Relaxed structures: Pt4GeSi

Films of Pt4GeSi with (100) faces were cut to different thicknesses. Each has the bulk's composition, and bare surfaces. Indices refer to the conventional cell of the ordered crystal (C2/m). On the cubic axes of the simpler crystal in which Si and Ge aren't told apart, (100) is of the type {111}. The in-plane lattice was held at the bulk's, and all atoms relaxed.

The (100) surface of Pt4GeSi (C2/m), 6.6 Å film, relaxed in PBEsol:
12
Lattice="7.2922 0 0 0 3.9284 0 0 0 17.9877" pbc="T T F"
Pt 0.393 0 6.846
Pt 4.174 1.964 6.82
Ge 1.746 1.964 7.128
Si 5.338 0 7.312
Pt 2.883 0 8.245
Pt 6.51 1.964 8.252
Pt 5.22 0 9.735
Pt 1.555 1.964 9.742
Si 6.392 1.964 10.675
Ge 2.693 0 10.859
Pt 4.045 1.964 11.142
Pt 0.265 0 11.168

The (100) surface of Pt4GeSi (C2/m), 10.0 Å film, relaxed in PBEsol:
18
Lattice="7.2922 0 0 0 3.9284 0 0 0 21.3081" pbc="T T F"
Pt 4.332 1.964 6.774
Pt 0.527 0 6.94
Ge 1.91 1.964 6.988
Si 5.459 0 7.367
Pt 3.037 0 8.183
Pt 6.613 1.964 8.283
Pt 1.697 1.964 9.75
Pt 5.396 0 9.857
Ge 2.959 0 10.654
Si 6.605 1.964 10.654
Pt 0.522 0 11.451
Pt 4.221 1.964 11.558
Pt 6.597 1.964 13.025
Pt 2.881 0 13.125
Si 0.459 0 13.941
Ge 4.008 1.964 14.32
Pt 5.39 0 14.369
Pt 1.586 1.964 14.534

The (100) surface of Pt4GeSi (C2/m), 13.3 Å film, relaxed in PBEsol:
24
Lattice="7.2922 0 0 0 3.9284 0 0 0 24.6286" pbc="T T F"
Pt 4.276 1.964 6.782
Pt 0.459 0 6.893
Ge 1.84 1.964 7.023
Si 5.409 0 7.374
Pt 2.979 0 8.169
Pt 6.581 1.964 8.28
Pt 5.41 0 9.846
Pt 1.678 1.964 9.752
Ge 2.98 0 10.636
Si 6.64 1.964 10.69
Pt 0.561 0 11.467
Pt 4.313 1.964 11.5
Pt 3.084 0 13.129
Pt 6.836 1.964 13.162
Si 0.758 0 13.939
Ge 4.417 1.964 13.993
Pt 1.987 1.964 14.783
Pt 5.719 0 14.876
Pt 0.816 0 16.348
Pt 4.418 1.964 16.46
Si 1.988 1.964 17.254
Ge 5.558 0 17.606
Pt 6.939 1.964 17.736
Pt 3.121 0 17.846
